Hexagonal MoRuN2 from first principles

The starting structure is that of MoN (P6_3/mmc), with 1/2 of the Mo replaced by Ru in one ordered arrangement.

How was it computed?
Structure relaxed by PBE in the program Quantum ESPRESSO. Relaxed separately: the machine-learned potential PET-OMAD-S.

Computing times, on virtual CPUs of a shared server
Method | k-points | One run
PBE (Quantum ESPRESSO) | 14×14×3 | 92 s on 2 CPUs
PET-OMAD-S | n/a | under 1 s on 1 CPU
One run is the wall time to compute the 8-atom cell from scratch, at fixed geometry with those k-points, plus any analysis of its bands, orbitals and charges, which differs between methods.

The density of states is a broadened average over interpolated bands, and can be 20% or more from the value at the Fermi level itself. PBE: This metal's phonons change too much with the k-mesh or smearing to give.

What does the calculation predict?
Property | PBE | PET-OMAD-S
Formation energy (eV/atom) | 0.072 | −0.129
Volume per atom (Å³) | 10.01 | 9.72
Bulk modulus (GPa) | n/a | 321
Density of states at E_F (states/eV per atom) | 0.76 | n/a

It has no band gap in PBE, and the states at the Fermi level are mainly Ru d.

What is known of its stability?
At 0 K, PET-OMAD-S finds no imaginary vibration in a supercell of 32 atoms. In PBE it is unstable against its elements.

Where are the atoms?
{"space_group": "P63/mmc (No. 194)", "abc_angstrom": [2.877, 2.877, 11.176], "angles": [90, 90, 120], "sites": [["N", "4f", 0.3333, 0.6667, 0.132], ["Mo", "2b", 0, 0, 0.25], ["Ru", "2a", 0, 0, 0]]}